Relaxed structures: CdGa2Se4

In CdGa2Se4, a fraction x of the Ga atoms was replaced by Al. Every composition used one cell of 14 atoms with 4 of these sites, and the atoms and the lattice relaxed.

CdGa2Se4 (C2), relaxed in r2SCAN (VASP):
{"group": "C2", "cell": {"a": 8.226, "b": 10.801, "c": 5.817, "beta": 134.99}, "sites": [["Cd", "2a", 0, 0, 0], ["Ga", "2a", 0, 0.5, 0], ["Ga", "2b", 0, 0.2499, 0.5], ["Se", "4c", 0.2275, 0.6379, 0.4642], ["Se", "4c", 0.2365, 0.3622, 0.0088]]}

Cd2AlGa3Se8 (C2), relaxed in PBEsol (VASP):
{"group": "C2", "cell": {"a": 8.116, "b": 10.736, "c": 8.12, "beta": 90.01}, "sites": [["Al", "2b", 0, 0.4998, 0.5], ["Cd", "4c", 0.25, 0.25, 0.2504], ["Ga", "2a", 0, 0.0003, 0], ["Ga", "4c", 0.2496, 0.7499, 0.2497], ["Se", "4c", 0.0165, 0.8905, 0.2606], ["Se", "4c", 0.0169, 0.3903, 0.7587], ["Se", "4c", 0.2393, 0.61, 0.0162], ["Se", "4c", 0.2413, 0.1093, 0.5171]]}

CdAlGaSe4 (C2), relaxed in r2SCAN (VASP):
{"group": "C2", "cell": {"a": 8.238, "b": 10.744, "c": 5.826, "beta": 134.99}, "sites": [["Al", "2b", 0, 0.25, 0.5], ["Cd", "2a", 0, 0, 0], ["Ga", "2a", 0, 0.5, 0], ["Se", "4c", 0.2303, 0.6384, 0.9966], ["Se", "4c", 0.2337, 0.3616, 0.4639]]}

CdAlGaSe4 (C2), relaxed in PBEsol (VASP):
{"group": "C2", "cell": {"a": 8.127, "b": 10.7, "c": 5.748, "beta": 134.99}, "sites": [["Al", "2b", 0, 0.25, 0.5], ["Cd", "2a", 0, 0, 0], ["Ga", "2a", 0, 0.5, 0], ["Se", "4c", 0.2246, 0.6407, 0.4665], ["Se", "4c", 0.2418, 0.3593, 0.0171]]}

Cd2Al3GaSe8 (C2), relaxed in PBEsol (VASP):
{"group": "C2", "cell": {"a": 8.125, "b": 10.716, "c": 8.128, "beta": 90.0}, "sites": [["Al", "2a", 0, 0.4997, 0], ["Al", "4c", 0.2495, 0.75, 0.2506], ["Cd", "2a", 0, 0.999, 0], ["Cd", "2b", 0, 0.501, 0.5], ["Ga", "2b", 0, 0.0002, 0.5], ["Se", "4c", 0.0063, 0.3611, 0.2326], ["Se", "4c", 0.0093, 0.8591, 0.7328], ["Se", "4c", 0.2323, 0.6389, 0.9937], ["Se", "4c", 0.2331, 0.1409, 0.4909]]}

CdAl2Se4 (C2), relaxed in r2SCAN (VASP):
{"group": "C2", "cell": {"a": 8.232, "b": 10.758, "c": 5.822, "beta": 134.99}, "sites": [["Al", "2a", 0, 0.5, 0], ["Al", "2b", 0, 0.25, 0.5], ["Cd", "2a", 0, 0, 0], ["Se", "4c", 0.2303, 0.3634, 0.9999], ["Se", "4c", 0.2304, 0.6366, 0.4608]]}

CdAl2Se4 (C2), relaxed in PBEsol (VASP):
{"group": "C2", "cell": {"a": 8.123, "b": 10.732, "c": 5.745, "beta": 134.99}, "sites": [["Al", "2a", 0, 0.5, 0], ["Al", "2b", 0, 0.25, 0.5], ["Cd", "2a", 0, 0, 0], ["Se", "4c", 0.2252, 0.6391, 0.4643], ["Se", "4c", 0.239, 0.3609, 0.0138]]}
